Crystal record: HfZrTi2S8 (P1)

This crystal was modelled from HfTiS4 (Pc; itself made from HfO2 by substitution) by replacing 50% of the Hf by Zr in an ordered pattern.

Method
We optimised the atoms and lattice with plane-wave PBE in VASP. We then ran the hybrid HSE06 (VASP) on the result. For comparison we relaxed it with the machine-learned potential PET-MAD-S 1.6.

Computing times, on virtual CPUs of a shared server
Method | k-points | One run
PBE (VASP) | 5×4×5 | not given
r2SCAN (GPAW) | 5×4×5 | 11 min on 8 CPUs
HSE06 (VASP) | 3×3×3 | not given
PET-MAD-S 1.6 | n/a | under 1 s on 1 CPU
One run is the wall time to compute the 12-atom cell from scratch, at fixed geometry with those k-points, plus any analysis of its bands, orbitals and charges, which differs between methods.

The HSE06 k-mesh misses a band edge, which was reached by a step of 0.09 eV along the PBE bands. The formation energy's elemental references include the S8 molecule.

Structure
The crystal is triclinic (P1). Its primitive cell in fractional coordinates:
a, b, c = 5.988, 6.261, 6.029 Å; α, β, γ = 90.24°, 91.04°, 90.06°
S 0.9066 0.623 0.3745
S 0.9116 0.3762 0.8743
S 0.5729 0.0083 0.499
S 0.5714 0.9959 0.9968
S 0.4437 0.4999 0.997
S 0.4413 0.4976 0.4991
S 0.0732 0.1373 0.3572
S 0.0757 0.8649 0.8536
Ti 0.7193 0.3145 0.2512
Ti 0.7248 0.6815 0.7496
Zr 0.2796 0.8113 0.251
Hf 0.2798 0.1896 0.7486

Properties
Band gap (eV): PBE gives 0.56, HSE06 gives 1.36
Formation energy (eV/atom): PBE gives −1.254, PET-MAD-S 1.6 gives −1.503
Volume per atom (Å³): PBE gives 18.83, PET-MAD-S 1.6 gives 18.70
Bulk modulus (GPa): PET-MAD-S 1.6 gives 96
Harmonic-mean hole mass (m_e): PBE gives 0.40

In PBE the gap is indirect; the valence edge is mainly S p; the conduction edge is mainly Ti d.

Stability
At 0 K, PET-MAD-S 1.6 finds no imaginary vibration at the zone centre.